Relaxed structures: CaCePd2As2

The Ca and Ce atoms of CaCePd2As2 were arranged in different patterns on the sites that they share. All patterns used one cell of 24 atoms with 8 of these sites, and the atoms and the lattice relaxed.

CaCePd2As2 (Pnnm), relaxed in PBEsol (GPAW):
{"group": "Pnnm", "cell": {"a": 7.421, "b": 7.606, "c": 4.309}, "sites": [["As", "4g", 0.1663, 0.7341, 0.5], ["Ca", "2a", 0, 0, 0], ["Ce", "2c", 0, 0.5, 0], ["Pd", "4g", 0.169, 0.2513, 0.5]]}
